Crystal record: NbMoSe2Te2 (P2/m)

NbMoSe2Te2 was modelled from VPtSe2Te2 (P2/m; itself made from PtSe2 by substitution) by replacing V by Nb, then replacing Pt by Mo.

The geometry is from PBE (VASP, 450 eV cutoff) under symmetry constraints. Values from the machine-learned potential SevenNet-l3i5 follow a separate relaxation.

Computing times, on virtual CPUs of a shared server
Method | k-points | One run
PBE (VASP) | 6×9×5 | 3 min on 1 CPU
rSCAN (VASP) | 6×9×5 | 5.3 min on 2 CPUs
SevenNet-l3i5 | n/a | under 1 s on 1 CPU
One run is the wall time to compute the 6-atom cell from scratch, at fixed geometry with those k-points, plus any analysis of its bands, orbitals and charges, which differs between methods.

The cell's proportions changed by 53% as it relaxed. A machine-learned potential finds that this structure, once disturbed, distorts and gains at least 44 meV per atom. The density of states is a broadened average over interpolated bands, and can be 20% or more from the value at the Fermi level itself.

Monoclinic, P2/m (No. 10), with a = 6.009 Å, b = 3.464 Å, c = 7.720 Å, β = 102.3°
Nb 1d (1/2, 0, 0)
Se 2m (0.222, 0, 0.216)
Te 2n (0.742, 1/2, 0.257)
Mo 1b (0, 1/2, 0)

At 0 K, SevenNet-l3i5 finds it unstable, with imaginary vibration at the zone centre (down to 105i cm⁻¹).

Property | Method and value
Formation energy (eV/atom) | PBE gives −0.461, SevenNet-l3i5 gives −0.475
Volume per atom (Å³) | PBE gives 26.17, SevenNet-l3i5 gives 26.52
Bulk modulus (GPa) | SevenNet-l3i5 gives 16
Density of states at E_F (states/eV per atom) | PBE gives 0.47

It has no band gap in PBE. Local-orbital LDA in the program SIESTA disagrees on the volume per atom, giving 22.71 Å³.